Relaxed structures: KNa2PO3S

One point defect at a time was put into KNa2PO3S: O vacancy (site 2 of 2); P vacancy; S-on-P antisite. The perfect cell has 32 atoms. Its lattice was held, and the atoms relaxed.

A neutral O vacancy (site 2 of 2) in KNa2PO3S (Cm), 32-atom cell, relaxed in HSE06:
31
Lattice="0 7.996 0 0.9063 0 8.6506 7.2936 3.998 -4.2698" pbc="T T T"
Na 5.786 6.244 -2.341
Na 5.752 9.704 -2.295
O 4.371 7.941 -1.711
P 7.192 4.09 -0.514
P 3.522 7.961 -0.436
O 6.408 10.742 -0.351
O 2.645 6.709 -0.333
O 2.691 9.246 -0.334
K 3.83 3.861 0.035
K 0.1 7.914 -0.025
S 0.781 3.976 1.303
S 4.759 7.922 1.254
Na 2.295 1.68 2.046
Na 2.346 6.276 2.01
Na 6.218 10.307 2.019
Na 6.261 5.675 2.116
O 0.876 7.955 2.543
O 4.801 3.999 2.624
P 3.937 4.011 3.888
P 7.833 8.009 3.931
O 3.052 2.762 3.967
O 3.111 5.3 3.982
O 6.963 6.75 3.996
O 6.982 9.281 3.996
K 4.395 8.009 4.348
K 0.585 4.269 4.372
S 5.133 3.98 5.604
S 1.178 8.032 5.552
Na 2.752 2.236 6.317
Na 2.824 5.765 6.34
O 1.453 4.012 6.973

A neutral O vacancy (site 2 of 2) in KNa2PO3S (Cm), 32-atom cell, relaxed in PBEsol:
31
Lattice="0 7.9608 0 0.8876 0 8.6371 7.2101 3.9804 -4.2701" pbc="T T T"
Na 5.748 6.204 -2.326
Na 5.7 9.664 -2.302
O 4.321 7.902 -1.725
P 7.082 4.074 -0.514
P 3.475 7.927 -0.434
O 2.592 6.664 -0.321
O 2.639 9.222 -0.328
O 6.301 10.677 -0.339
K 3.769 3.85 0.025
K 0.091 7.891 -0.042
S 0.791 3.96 1.314
S 4.716 7.892 1.263
Na 2.278 1.672 2.041
Na 2.319 6.253 2.006
Na 6.146 10.255 2.012
Na 6.198 5.654 2.082
O 0.83 7.928 2.511
O 4.739 3.985 2.596
P 3.882 4.001 3.88
P 7.736 7.97 3.921
O 2.983 2.748 3.967
O 3.059 5.307 3.983
O 6.866 6.696 3.991
O 6.873 9.248 3.991
K 4.356 7.953 4.337
K 0.577 4.251 4.365
S 1.184 7.991 5.539
S 5.089 3.962 5.599
Na 2.736 2.221 6.298
Na 2.803 5.747 6.325
O 1.44 3.994 6.948

A neutral O vacancy (site 2 of 2) in KNa2PO3S (Cm), 32-atom cell, relaxed in r2SCAN:
31
Lattice="0 7.9123 0 0.8941 0 8.6574 7.2257 3.9561 -4.2763" pbc="T T T"
Na 5.755 6.171 -2.34
Na 5.718 9.606 -2.306
O 4.33 7.858 -1.714
P 7.107 4.056 -0.512
P 3.478 7.876 -0.437
O 2.605 6.617 -0.33
O 2.642 9.161 -0.333
O 6.319 10.624 -0.344
K 3.775 3.846 0.035
K 0.081 7.85 -0.032
S 0.777 3.938 1.319
S 4.709 7.842 1.267
Na 2.294 1.661 2.038
Na 2.329 6.216 2.008
Na 6.169 10.191 2.01
Na 6.218 5.617 2.094
O 0.844 7.879 2.533
O 4.759 3.954 2.62
P 3.895 3.971 3.888
P 7.757 7.92 3.933
O 3.003 2.724 3.971
O 3.073 5.267 3.983
O 6.892 6.652 4
O 6.896 9.19 3.996
K 0.576 4.215 4.384
K 4.352 7.923 4.354
S 5.087 3.935 5.615
S 1.187 7.937 5.559
Na 2.755 2.209 6.315
Na 2.814 5.708 6.332
O 1.45 3.967 6.981

A neutral P vacancy in KNa2PO3S (Cm), 32-atom cell, spin-polarized, relaxed in HSE06:
31
Lattice="0 7.996 0 0.9063 0 8.6506 7.2936 3.998 -4.2698" pbc="T T T"
Na 5.889 6.188 -2.246
Na 5.889 9.804 -2.246
O 4.588 7.996 -1.543
S 7.557 3.998 -0.378
P 3.619 7.996 -0.359
O 2.766 6.723 -0.312
O 2.766 9.269 -0.312
O 6.635 5.213 -0.217
O 6.635 10.779 -0.217
K 3.961 3.998 0.054
S 0.855 3.998 1.306
S 4.699 7.996 1.441
Na 2.342 1.71 2.026
Na 2.342 6.286 2.026
Na 6.179 5.71 2.136
Na 6.179 10.282 2.136
O 0.66 7.996 2.402
O 4.724 3.998 2.662
P 3.868 3.998 3.935
O 3.012 2.726 4.029
O 3.012 5.27 4.029
P 7.847 7.996 3.979
O 6.987 6.729 4.07
O 6.987 9.263 4.07
K 0.488 3.998 4.404
K 4.525 7.996 4.52
S 5.1 3.998 5.622
Na 2.788 2.246 6.399
Na 2.788 5.75 6.399
O 1.424 3.998 6.991
K 1.045 7.996 8.539

A neutral P vacancy in KNa2PO3S (Cm), 32-atom cell, spin-polarized, relaxed in PBEsol:
31
Lattice="0 7.9608 0 0.8876 0 8.6371 7.2101 3.9804 -4.2701" pbc="T T T"
Na 5.846 6.145 -2.25
Na 5.846 9.776 -2.25
O 4.561 7.961 -1.553
S 7.485 3.98 -0.371
P 3.579 7.961 -0.366
O 2.717 6.678 -0.32
O 2.717 9.243 -0.32
O 6.556 5.207 -0.194
O 6.556 10.714 -0.194
K 3.915 3.98 0.038
S 0.87 3.98 1.308
S 4.648 7.961 1.452
Na 2.325 1.702 2.019
Na 2.325 6.258 2.019
Na 6.106 5.687 2.13
Na 6.106 10.235 2.13
O 0.632 7.961 2.377
O 4.643 3.98 2.628
P 3.8 3.98 3.925
O 2.941 2.697 4.033
O 2.941 5.263 4.033
P 7.745 7.961 3.968
O 6.881 6.683 4.069
O 6.881 9.239 4.069
K 0.457 3.98 4.386
K 4.47 7.961 4.511
S 5.052 3.98 5.609
Na 2.758 2.241 6.379
Na 2.758 5.72 6.379
O 1.394 3.98 6.958
K 1.038 7.961 8.518

A neutral P vacancy in KNa2PO3S (Cm), 32-atom cell, spin-polarized, relaxed in r2SCAN:
31
Lattice="0 7.9123 0 0.8941 0 8.6574 7.2257 3.9561 -4.2763" pbc="T T T"
Na 5.869 6.102 -2.257
Na 5.869 9.722 -2.257
O 4.587 7.912 -1.531
S 7.5 3.956 -0.386
P 3.596 7.912 -0.361
O 2.737 6.638 -0.325
O 2.737 9.187 -0.325
O 6.578 5.177 -0.197
O 6.578 10.648 -0.197
K 3.932 3.956 0.051
K 7.675 7.912 0.12
S 0.863 3.956 1.306
S 4.645 7.912 1.466
Na 2.33 1.688 2.021
Na 2.33 6.224 2.021
Na 6.138 5.646 2.134
Na 6.138 10.178 2.134
O 0.611 7.912 2.372
O 4.664 3.956 2.657
P 3.812 3.956 3.937
O 2.956 2.681 4.037
O 2.956 5.231 4.037
P 7.761 7.912 3.981
O 6.901 6.642 4.081
O 6.901 9.183 4.081
K 4.462 7.912 4.54
S 5.049 3.956 5.63
Na 2.764 2.227 6.396
Na 2.764 5.685 6.396
O 1.392 3.956 6.986
K 1.03 7.912 8.53

A neutral S-on-P antisite in KNa2PO3S (Cm), 32-atom cell, spin-polarized, relaxed in HSE06:
32
Lattice="0 7.996 0 0.9063 0 8.6506 7.2936 3.998 -4.2698" pbc="T T T"
Na 5.712 6.292 -2.366
Na 5.712 9.699 -2.366
O 4.383 7.996 -1.67
S 7.348 3.998 -0.522
O 6.455 5.213 -0.471
O 6.455 10.779 -0.471
P 3.538 7.996 -0.392
O 2.702 6.718 -0.278
O 2.702 9.274 -0.278
K 3.884 3.998 0.042
S 0.777 3.998 1.272
S 4.771 7.996 1.305
Na 2.341 1.729 1.981
Na 2.341 6.266 1.981
Na 6.282 5.681 2.054
Na 6.282 10.311 2.054
O 0.773 7.996 2.412
O 4.81 3.998 2.625
O 3.051 2.73 3.939
P 3.91 3.998 3.867
O 3.051 5.266 3.939
P 7.799 7.996 3.921
O 6.937 6.731 4.003
O 6.937 9.261 4.003
K 0.564 3.998 4.349
K 8.149 3.998 4.398
K 4.351 7.996 4.383
S 5.072 3.998 5.606
S 1.399 7.996 5.88
Na 2.811 2.263 6.394
Na 2.811 5.733 6.394
O 1.396 3.998 6.947

A neutral S-on-P antisite in KNa2PO3S (Cm), 32-atom cell, spin-polarized, relaxed in PBEsol:
32
Lattice="0 7.9608 0 0.8876 0 8.6371 7.2101 3.9804 -4.2701" pbc="T T T"
Na 5.668 6.257 -2.365
Na 5.668 9.665 -2.365
O 4.333 7.961 -1.687
S 7.255 3.98 -0.517
O 6.351 5.209 -0.44
P 3.486 7.961 -0.397
O 6.351 10.713 -0.44
O 2.645 6.672 -0.277
O 2.645 9.249 -0.277
K 3.823 3.98 0.037
S 0.785 3.98 1.282
S 4.72 7.961 1.313
Na 2.32 1.717 1.982
Na 6.217 5.661 2.03
Na 2.32 6.244 1.982
Na 6.217 10.261 2.03
O 0.727 7.961 2.379
O 4.752 3.98 2.602
O 2.994 2.702 3.945
P 3.859 3.98 3.863
O 2.994 5.258 3.945
P 7.701 7.961 3.907
O 6.834 6.686 3.993
O 6.834 9.236 3.993
K 0.552 3.98 4.341
K 8.048 3.98 4.354
K 4.311 7.961 4.37
S 5.034 3.98 5.604
S 1.399 7.961 5.854
Na 2.792 2.251 6.371
Na 2.792 5.71 6.371
O 1.382 3.98 6.92

A neutral S-on-P antisite in KNa2PO3S (Cm), 32-atom cell, spin-polarized, relaxed in r2SCAN:
32
Lattice="0 7.9123 0 0.8941 0 8.6574 7.2257 3.9561 -4.2763" pbc="T T T"
Na 5.686 6.219 -2.373
Na 5.686 9.606 -2.373
O 4.35 7.912 -1.671
S 7.274 3.956 -0.526
O 6.376 5.178 -0.447
P 3.494 7.912 -0.396
O 6.376 10.647 -0.447
O 2.655 6.632 -0.284
O 2.655 9.193 -0.284
K 3.835 3.956 0.046
S 0.773 3.956 1.284
S 4.713 7.912 1.321
Na 2.331 1.705 1.982
Na 6.238 5.624 2.036
Na 2.331 6.207 1.982
Na 6.238 10.201 2.036
O 0.731 7.912 2.386
O 4.767 3.956 2.626
O 3.009 2.685 3.95
P 3.87 3.956 3.873
O 3.009 5.227 3.95
P 7.72 7.912 3.919
O 6.857 6.645 4.001
O 6.857 9.18 4.001
K 0.544 3.956 4.357
K 8.063 3.956 4.378
K 4.317 7.912 4.393
S 5.034 3.956 5.621
S 1.392 7.912 5.879
Na 2.806 2.242 6.385
Na 2.806 5.671 6.385
O 1.388 3.956 6.95
